Crystal record: Zr3CoSi3 (C2/m)

The starting structure is a calculated one from the Alexandria database (agm005930957).

Method
We optimised the atoms and lattice with plane-wave r2SCAN in VASP, keeping the symmetry. We then ran N12 (VASP) on the result. For comparison we relaxed it with the machine-learned potential PET-OMat-S.

Computing times, on virtual CPUs of a shared Intel Xeon server
Method | k-points | One run
r2SCAN (VASP) | 9×9×3 | not given
r2SCAN (GPAW) | 9×9×3 | 25 min on 8 CPUs
N12 (VASP) | 9×9×3 | not given
PET-OMat-S | n/a | under 1 s on 1 CPU
PBEsol+DMFT (w2dynamics) | 10×10×10 | not given
One run is the wall time to compute the 14-atom cell from scratch, at fixed geometry with those k-points, plus any analysis of its bands, orbitals and charges, which differs between methods. DMFT's k-points and times are for primitive cells, which can have fewer atoms, and one run covers its bands and all the iterations of its loop.

The properties listed below are for a state with no moment on Co. N12 is a nonseparable gradient functional of the Minnesota family, fitted to molecules and solids. The density of states is a broadened average over interpolated bands, and can be 20% or more from the value at the Fermi level itself.

Structure
The crystal is monoclinic (C2/m). Its primitive cell in fractional coordinates:
a, b, c = 5.332, 5.332, 12.825 Å; α, β, γ = 109.12°, 109.12°, 42.24°
Si 0.3664 0.3664 0.4518
Si 0.6336 0.6336 0.5482
Si 0.3863 0.3863 0.9242
Si 0.6137 0.6137 0.0758
Si 0.4577 0.4577 0.7608
Si 0.5423 0.5423 0.2392
Co 0.2603 0.2603 0.5855
Co 0.7397 0.7397 0.4145
Zr 0.0223 0.0223 0.3796
Zr 0.9777 0.9777 0.6204
Zr 0.1063 0.1063 0.9196
Zr 0.8937 0.8937 0.0804
Zr 0.247 0.247 0.2274
Zr 0.753 0.753 0.7726

Stability
At 0 K, PET-OMat-S finds no imaginary vibration in a supercell of 56 atoms.

Properties
Formation energy (eV/atom): r2SCAN gives −0.925, PET-OMat-S gives −0.908
Volume per atom (Å³): r2SCAN gives 16.39, PET-OMat-S gives 16.53
Bulk modulus (GPa): PET-OMat-S gives 147
Density of states within 0.4 eV of E_F (states/eV per atom): r2SCAN gives 0.51, N12 gives 0.57

It has no band gap in r2SCAN, and the states at the Fermi level are mainly Zr d and Co d. Dynamical mean-field theory (PBEsol+DMFT in w2dynamics; U = 7.3 eV and J = 0.88 eV on Co d) describes the paramagnet at 600 K. Such results depend on U and J. The paramagnet is a Fermi liquid. It has a mass enhancement of 1.2 and no large unscreened d moment.